Relaxed structures: HgZn3S2Se2

In HgZn3S2Se2, a fraction x of the Hg atoms was replaced by Mg. Every composition used one cell of 16 atoms with 2 of these sites, and the atoms and the lattice relaxed.

MgHgZn6S4Se4 (Fmm2), relaxed in PBEsol:
{"group": "Fmm2", "cell": {"a": 7.85, "b": 7.89, "c": 22.581}, "sites": [["Hg", "4a", 0, 0, 0.4951], ["Mg", "4a", 0, 0, 0.9915], ["S", "8c", 0, 0.2451, 0.926], ["S", "8d", 0.2492, 0, 0.3133], ["Se", "8c", 0, 0.249, 0.6935], ["Se", "8d", 0.2398, 0, 0.0675], ["Zn", "4a", 0, 0, 0.2562], ["Zn", "4a", 0, 0, 0.757], ["Zn", "8b", 0.25, 0.25, 0.1301], ["Zn", "8b", 0.25, 0.25, 0.3697]]}

MgHgZn6S4Se4 (Fmm2), relaxed in r2SCAN:
{"group": "Fmm2", "cell": {"a": 7.904, "b": 7.939, "c": 22.677}, "sites": [["Hg", "4a", 0, 0, 0.495], ["Mg", "4a", 0, 0, 0.9919], ["S", "8c", 0, 0.2432, 0.9263], ["S", "8d", 0.2488, 0, 0.3132], ["Se", "8c", 0, 0.2488, 0.6934], ["Se", "8d", 0.2394, 0, 0.0673], ["Zn", "4a", 0, 0, 0.2559], ["Zn", "4a", 0, 0, 0.757], ["Zn", "8b", 0.25, 0.25, 0.1301], ["Zn", "8b", 0.25, 0.25, 0.3698]]}
